Computed properties of Ag2HgCl3I (P1)

The starting structure is a calculated one from the Open Quantum Materials Database.

How was it computed?
We optimised the atoms and lattice with plane-wave r2SCAN in our DFT code. We then ran the hybrid HSE06 (Quantum ESPRESSO) on the result. For comparison we relaxed it with PBEsol (our DFT code).

Computing times, on virtual CPUs of a shared AMD EPYC server
Method | k-points | One run
r2SCAN (our DFT code) | 4×4×4 | 70 s on 1 CPU
PBEsol (our DFT code) | 4×4×4 | 40 s on 1 CPU
r2SCAN+D3(BJ) (GPAW) | 4×4×4 | not given
HSE06 (Quantum ESPRESSO) | 3×3×2 | not given
DD-r2SCANH (VASP) | 3×3×2 | not given
One run is the wall time to compute the 7-atom cell from scratch, at fixed geometry with those k-points, plus any analysis of its bands, orbitals and charges, which differs between methods. One run of DD-r2SCANH (VASP) leaves out the run for its permittivity.

Spin-orbit coupling is left out of the properties listed below, though the crystal holds Hg and I. The formation energy's elemental references include the I2 molecule.

What does the calculation predict?
Property | Method and value
Band gap (eV) | r2SCAN gives 1.77, HSE06 gives 2.56, PBEsol gives 1.30
Formation energy (eV/atom) | r2SCAN gives −0.614, PBEsol gives −0.493
Volume per atom (Å³) | r2SCAN gives 30.99, PBEsol gives 29.75
Bulk modulus (GPa) | PBEsol gives 15

In r2SCAN the valence edge is mainly Ag d and Cl p. The hybrid DD-r2SCANH in the program VASP disagrees on the band gap, giving 3.60 eV. LDA in the program VASP disagrees on the volume per atom, giving 27.58 Å³. Local-orbital rev-vdW-DF2 in the program CP2K has no result, as its relaxation didn't settle in 14 steps. r2SCAN+D3(BJ) in our DFT code has no result, as its relaxation didn't settle in 14 steps.

What is known of its stability?
At 0 K, r2SCAN finds a vibration that is very soft or unstable.

Where are the atoms?
The crystal is triclinic (P1). Its primitive cell in POSCAR format:
Ag2HgCl3I
1.0
5.9074 0.0086 -0.0091
-0.2284 5.9457 0.0368
-2.7163 -2.6587 6.1628
Cl Ag I Hg
3 2 1 1
Direct
0.1625 0.6605 0.7826
0.3511 0.3772 0.24
0.8454 0.8539 0.2486
0.9822 0.9883 0.002
0.2492 0.7552 0.4899
0.6534 0.1494 0.6969
0.5016 0.4576 0.9834